Relaxed structures: Pb6S5

In Pb6S5, one Pb atom in 18 (site 2 of 2) was replaced by Ga, In or Tl. All runs used one cell of 33 atoms, in which the atoms and the lattice relaxed.

Pb6S5 (C2/m), relaxed in r2SCAN:
{"group": "C2/m", "cell": {"a": 7.186, "b": 12.464, "c": 7.238, "beta": 109.37}, "sites": [["Pb", "4i", 0.2424, 0.5, 0.2522], ["Pb", "8j", 0.2401, 0.3392, 0.7415], ["S", "2a", 0, 0, 0], ["S", "4g", 0, 0.3276, 0], ["S", "4h", 0, 0.1666, 0.5]]}

Pb6S5 (C2/m), relaxed in HSE06:
{"group": "C2/m", "cell": {"a": 7.212, "b": 12.415, "c": 7.247, "beta": 109.42}, "sites": [["Pb", "4i", 0.2435, 0.5, 0.2506], ["Pb", "8j", 0.2406, 0.3388, 0.7417], ["S", "2a", 0, 0, 0], ["S", "4g", 0, 0.3295, 0], ["S", "4h", 0, 0.1673, 0.5]]}

Ga substituting for Pb (site 2 of 2) in Pb6S5 (C2/m), 1 in 18, relaxed in r2SCAN (doubtful: the cells may differ in a second way, such as a distortion that only some of them made, so their differences needn't come from the stated change):
33
Lattice="1.1446 -6.2344 6.8127 1.1473 6.2425 6.8195 -9.5765 0.0017 6.8824" pbc="T T T"
S -0.132 -0.01 0.112
S -1.141 -2.015 3.448
S -1.145 2.047 3.46
Pb 0 -0.012 5.13
S -2.438 -4.065 6.801
S -2.426 0.007 6.841
S 1.111 -2.276 6.878
S -2.403 4.067 6.851
Pb -4.82 -0.003 8.545
Pb -1.158 -2.008 8.631
Pb -8.362 2.058 8.575
Pb -1.185 2.051 8.575
Pb -8.314 -2.042 8.652
S -3.718 -2.029 10.23
S -3.695 2.021 10.22
Pb 1.073 -1.969 11.85
Pb -5.882 -6.183 11.857
Pb -2.601 -4.167 11.865
Pb 1.125 2.026 11.927
Ga -6.01 -2.008 11.976
Pb -2.473 -0.024 11.965
Pb -6.08 2.022 11.967
Pb -2.512 4.146 11.954
S -4.88 -3.915 13.542
S -4.79 -0.006 13.623
S -4.865 3.982 13.567
S -8.403 2.284 13.802
Pb -0.128 0.011 15.343
Pb -3.697 -1.991 15.387
Pb -7.363 0.005 15.467
Pb -3.665 1.959 15.495
S -6.059 -2.038 17.089
S -6.08 2.008 17.055

Ga substituting for Pb (site 2 of 2) in Pb6S5 (C2/m), 1 in 18, relaxed in PBEsol:
33
Lattice="1.1289 -6.1453 6.7371 1.1293 6.1379 6.7302 -9.4074 -0.0041 6.7943" pbc="T T T"
S -0.005 -0.014 0.02
S -1.166 -1.993 3.392
S -1.175 2.005 3.391
Pb -6.982 0.022 5.087
Pb 0.06 -0.012 5.082
S 1.128 -2.213 6.74
S -2.368 0.006 6.739
S -2.39 -3.966 6.754
S -2.378 3.954 6.757
Pb -4.802 0.005 8.419
Pb -1.166 -1.973 8.519
Pb -8.183 1.992 8.508
Pb -1.155 1.974 8.501
Pb -8.133 -1.963 8.588
S -3.635 -2.007 10.131
S -3.599 1.998 10.109
Pb -2.515 -4.153 11.701
Pb 1.038 -1.968 11.72
Pb -2.467 4.141 11.75
Ga -5.958 -2.038 11.81
Pb -2.413 -0.045 11.804
Pb -5.994 1.943 11.763
Pb 1.085 1.993 11.752
S -4.789 -3.91 13.446
S -4.78 -0.031 13.49
S -4.778 3.906 13.468
S -8.261 2.231 13.574
Pb -3.574 -1.972 15.221
Pb -7.162 0.002 15.211
Pb -0.148 0.003 15.156
Pb -3.557 1.926 15.266
S -5.955 -2.023 16.893
S -5.952 1.988 16.891

Ga substituting for Pb (site 2 of 2) in Pb6S5 (C2/m), 1 in 18, relaxed in HSE06 (doubtful: the cells may differ in a second way, such as a distortion that only some of them made, so their differences needn't come from the stated change):
33
Lattice="1.1493 -6.2126 6.8254 1.1473 6.2325 6.8438 -9.6344 0.0117 6.9075" pbc="T T T"
S -0.19 -0.011 0.155
S -1.143 -2.029 3.452
S -1.122 2.052 3.477
Pb -0.026 -0.021 5.135
S -2.45 -4.054 6.807
S 1.101 -2.261 6.945
S -2.436 0.009 6.862
S -2.413 4.078 6.878
Pb -1.159 -2.018 8.633
Pb -4.81 0.035 8.557
Pb -8.447 2.055 8.616
Pb -1.198 2.092 8.562
Pb -8.394 -2.049 8.656
S -3.745 -2.02 10.251
S -3.716 2.047 10.252
Pb -5.882 -6.142 11.842
Pb -2.647 -4.121 11.905
Pb 1.115 -1.97 11.863
Ga -6.047 -1.973 11.999
Pb -2.522 -0.001 12.023
Pb -6.094 2.05 12.031
Pb 1.144 2.031 11.973
Pb -2.534 4.119 12.021
S -4.883 -3.919 13.565
S -4.744 0.025 13.623
S -4.91 4.022 13.604
S -8.444 2.256 13.846
Pb -3.765 -1.98 15.414
Pb -0.132 0.009 15.373
Pb -7.491 0.011 15.591
Pb -3.738 1.99 15.57
S -6.099 -2.03 17.133
S -6.137 2.035 17.108

In substituting for Pb (site 2 of 2) in Pb6S5 (C2/m), 1 in 18, relaxed in r2SCAN (doubtful: the cells may differ in a second way, such as a distortion that only some of them made, so their differences needn't come from the stated change):
33
Lattice="1.1301 -6.2391 6.8201 1.1302 6.2573 6.8366 -9.6711 0.0092 6.9327" pbc="T T T"
S -1.117 -2.01 3.426
S -1.147 2.051 3.458
Pb -0.085 0.023 5.145
S -2.412 -4.069 6.765
S -2.348 4.052 6.848
S -2.524 -0.001 6.912
S 0.898 6.25 7.01
Pb -4.904 0.035 8.566
Pb -1.296 2.06 8.624
Pb -8.445 -2.028 8.678
Pb -1.276 -1.995 8.719
Pb -8.494 2.069 8.662
S -3.665 -2.055 10.221
S -3.642 2.016 10.219
S -7.201 4.191 10.296
Pb -5.943 -6.175 11.889
Pb -2.738 -4.224 11.894
Pb 0.949 -1.953 11.927
In -6.294 -1.844 11.927
Pb -2.351 -0.057 11.867
Pb 1.037 2.043 12.022
Pb -6.165 2.07 12.048
Pb -2.578 4.147 12.014
S -4.888 -3.951 13.627
S -4.872 4.006 13.616
S -8.485 -2.289 13.788
S -8.411 2.292 13.809
S -5.143 0.01 13.898
Pb -3.821 -1.991 15.43
Pb -0.216 0 15.397
Pb -7.388 0.046 15.496
Pb -3.772 1.957 15.564
S -6.113 2.046 17.097

In substituting for Pb (site 2 of 2) in Pb6S5 (C2/m), 1 in 18, relaxed in PBEsol:
33
Lattice="1.1166 -6.1599 6.7381 1.1307 6.1594 6.7352 -9.4255 -0.0124 6.8082" pbc="T T T"
S -1.157 -2.002 3.409
S -1.16 1.995 3.414
Pb -6.99 0.014 5.092
Pb 0.041 -0.014 5.091
S -2.405 -3.996 6.766
S 1.109 -2.261 6.78
S -2.376 -0.004 6.769
S -2.378 3.979 6.77
S 1.118 6.137 6.755
Pb -4.807 0.027 8.41
Pb -1.17 -1.982 8.538
Pb -8.195 1.984 8.522
Pb -1.161 1.985 8.515
Pb -8.171 -1.995 8.579
S -3.625 -2.013 10.131
S -3.606 2.002 10.12
Pb -2.532 -4.158 11.715
Pb 1.025 -1.967 11.724
In -6.086 -1.89 11.693
Pb -2.403 -0.036 11.819
Pb -5.998 1.977 11.794
Pb 1.058 1.97 11.757
Pb -2.472 4.148 11.764
S -4.806 -3.927 13.45
S -4.774 -0.015 13.521
S -4.779 3.922 13.479
S -8.276 2.225 13.605
Pb -3.596 -1.98 15.231
Pb -7.205 -0.018 15.233
Pb -0.162 0.004 15.174
Pb -3.557 1.92 15.293
S -5.983 -2.039 16.909
S -5.993 1.959 16.89

In substituting for Pb (site 2 of 2) in Pb6S5 (C2/m), 1 in 18, relaxed in HSE06 (doubtful: the cells may differ in a second way, such as a distortion that only some of them made, so their differences needn't come from the stated change):
33
Lattice="1.1064 -6.2247 6.8358 1.1119 6.2583 6.8655 -9.7459 0.0122 6.9974" pbc="T T T"
S -0.28 -0.004 0.209
S -1.11 -2.011 3.421
S -1.152 2.055 3.477
Pb -0.132 -4.194 5.247
Pb -0.134 0.01 5.161
S -2.436 -4.07 6.769
S -2.554 0.008 6.93
S -2.353 4.049 6.873
Pb -4.946 0.065 8.602
Pb -1.38 6.219 8.612
Pb -8.54 -2.035 8.73
Pb -1.358 2.063 8.663
Pb -1.347 -2.001 8.766
Pb -8.614 2.076 8.752
S -3.718 -2.033 10.242
S -3.653 2.029 10.245
S -7.245 4.185 10.346
Pb -6.003 -6.153 11.919
Pb -2.376 -0.058 11.879
Pb -2.827 -4.198 11.956
Pb 0.884 -1.944 11.99
In -6.367 -1.846 12.043
Pb -2.639 4.132 12.096
Pb -6.22 2.097 12.157
S -4.937 -3.942 13.672
S -4.921 4.035 13.671
S -8.605 -2.279 13.913
S -8.459 2.299 13.864
S -5.262 0.043 14.032
Pb -3.935 -1.968 15.506
Pb -7.478 0.075 15.595
Pb -3.889 1.972 15.673
S -6.202 2.068 17.168

Tl substituting for Pb (site 2 of 2) in Pb6S5 (C2/m), 1 in 18, relaxed in r2SCAN (doubtful: the cells may differ in a second way, such as a distortion that only some of them made, so their differences needn't come from the stated change):
33
Lattice="1.125 -6.2552 6.835 1.14 6.2723 6.8484 -9.7075 -0.0046 6.9492" pbc="T T T"
S -1.33 -2.006 3.535
S -1.273 2.011 3.551
Pb -0.092 -0.009 5.155
S -2.587 -4.006 6.947
S 1.048 -2.386 6.89
S -2.375 -0.001 6.888
S 1.063 2.293 6.951
S -2.551 4.061 6.977
Pb -8.466 -2.087 8.63
Pb -4.869 0.059 8.579
Pb -8.45 2.021 8.596
Pb -1.208 2.091 8.595
Pb -1.518 -6.212 8.681
Pb -4.739 -4.303 8.676
Pb -1.151 -1.983 8.658
S -3.605 -2.029 10.32
S -3.798 2.052 10.364
Pb -2.57 -4.137 11.875
Pb 1.099 -1.98 11.857
Tl -6.257 -1.893 11.892
Pb 1.111 1.991 11.92
Pb -6.113 -6.243 12.006
Pb -2.484 0.012 12.007
Pb -2.511 4.187 11.998
Pb -6.123 2.075 12.062
S -8.347 6.238 13.602
S -4.669 0.077 13.672
S -5.09 4.042 13.736
S -4.992 -4.104 13.803
Pb -3.72 -1.987 15.394
Pb -7.569 -0.034 15.586
S -6.307 -2.094 17.228
S -6.387 1.97 17.161

Tl substituting for Pb (site 2 of 2) in Pb6S5 (C2/m), 1 in 18, relaxed in PBEsol:
33
Lattice="1.1451 -6.1517 6.7408 1.1299 6.1791 6.7688 -9.464 0.0268 6.8135" pbc="T T T"
S -1.184 -1.995 3.399
S -1.185 1.997 3.426
Pb 0.001 -0.003 5.106
S -2.41 -3.951 6.8
S 1.095 -2.275 6.758
S -2.364 0.016 6.787
S 1.138 2.242 6.784
S -2.386 3.995 6.805
S 1.12 6.154 6.763
Pb -8.235 -1.976 8.545
Pb -4.809 0.047 8.453
Pb -8.241 2.017 8.531
Pb -1.18 2.023 8.53
Pb -4.686 -4.172 8.587
Pb -1.132 -1.946 8.552
S -3.505 -1.988 10.154
S -3.597 2.048 10.177
Pb -2.516 -4.132 11.739
Pb 1.05 -1.962 11.744
Tl -6.098 -1.802 11.653
Pb -5.899 -6.093 11.838
Pb 1.059 2.011 11.793
Pb -5.998 2.056 11.829
Pb -2.472 4.187 11.818
Pb -2.395 0.014 11.866
S -4.814 4.017 13.529
S -4.758 -3.993 13.554
S -4.738 0.082 13.59
Pb -7.197 0.02 15.221
Pb -0.151 0.048 15.212
Pb -3.591 -1.956 15.251
S -5.991 -1.993 16.928
S -6.072 1.982 16.884

Tl substituting for Pb (site 2 of 2) in Pb6S5 (C2/m), 1 in 18, relaxed in HSE06 (doubtful: the cells may differ in a second way, such as a distortion that only some of them made, so their differences needn't come from the stated change):
33
Lattice="1.1131 -6.2434 6.8358 1.1304 6.2647 6.8528 -9.8039 -0.0043 6.983" pbc="T T T"
S -1.389 -2.008 3.561
S -1.305 2.015 3.582
Pb -3.67 -2.077 5.163
Pb -0.12 -0.021 5.159
S 1.006 -2.37 6.935
S -2.418 0.001 6.904
S -2.641 -3.981 6.976
S 1.026 2.255 6.974
S -2.611 4.065 7.01
Pb -4.904 0.078 8.601
Pb -8.526 2.027 8.593
Pb -1.241 2.117 8.578
Pb -1.573 -6.19 8.713
Pb -4.77 -4.281 8.667
Pb -1.192 -2.002 8.655
S -3.666 -2.006 10.341
S -3.885 2.056 10.398
S -7.53 4.13 10.444
Pb 1.109 -1.96 11.82
Pb -2.592 -4.11 11.876
Pb 1.116 1.972 11.908
Tl -6.333 -1.907 11.969
Pb -2.545 0.025 12.011
Pb -6.187 2.073 12.099
S -4.677 0.092 13.677
S -5.074 -4.098 13.821
S -5.207 4.033 13.774
Pb -3.777 -1.983 15.381
Pb -7.439 4.147 15.475
Pb -7.714 -0.036 15.673
S -6.514 1.984 17.218
Pb -5.073 0.022 18.88
S -7.29 -0.011 20.434
